ScPdNiGa (F-43m)

This crystal was modelled from TiPdNiGa (F-43m) by replacing Ti by Sc.

How was it computed?
r2SCAN: meta-GGA DFT (VASP), gave the structure

Computing times, on virtual CPUs of a shared AMD EPYC server
Method | k-points | One run
r2SCAN (VASP) | 11×11×11 | 3.6 min on 1 CPU
HLE17 (VASP) | 11×11×11 | 6.3 min on 1 CPU
One run is the wall time to compute the 4-atom cell from scratch, at fixed geometry with those k-points, plus any analysis of its bands, orbitals and charges, which differs between methods.

The properties listed below are for a state with no moment on Ni. The thermal expansion is from quasi-harmonic theory to first order, for the perfect crystal. Against 74 measured crystals, r2SCAN's mean coefficient was typically 10% off, and one time in ten 30% or more. PBEsol's was no worse, at 9% and 21%. The phonons were computed in supercells, with k-meshes of their own and a smearing of 0.3 eV. The heat capacity is that of harmonic phonons and any free electrons at the static lattice, with the work of expansion. Against 65 measured crystals, the heat capacity in r2SCAN or PBEsol was typically 1.5% off, and one time in ten 5% or more.

Where are the atoms?
data_ScPdNiGa
_symmetry_space_group_name_H-M 'F-43m'
_symmetry_Int_Tables_number 216
_cell_length_a 6.186
_cell_length_b 6.186
_cell_length_c 6.186
_cell_angle_alpha 90
_cell_angle_beta 90
_cell_angle_gamma 90
loop_
_atom_site_label
_atom_site_fract_x
_atom_site_fract_y
_atom_site_fract_z
Sc1 0 0 0
Ni1 0.25 0.25 0.25
Ga1 0 0 0.5
Pd1 0.25 0.25 0.75

What does the calculation predict?
Property | r2SCAN
Formation energy (eV/atom) | −0.702
Volume per atom (Å³) | 14.79
Mean linear thermal expansion coefficient at 300 K (10⁻⁶/K) | 15.3
Heat capacity at constant pressure at 300 K (J/(K·mol of atoms)) | 24.9

It has no band gap in r2SCAN.

What is known of its stability?
At 0 K, r2SCAN finds no imaginary vibration at the zone centre.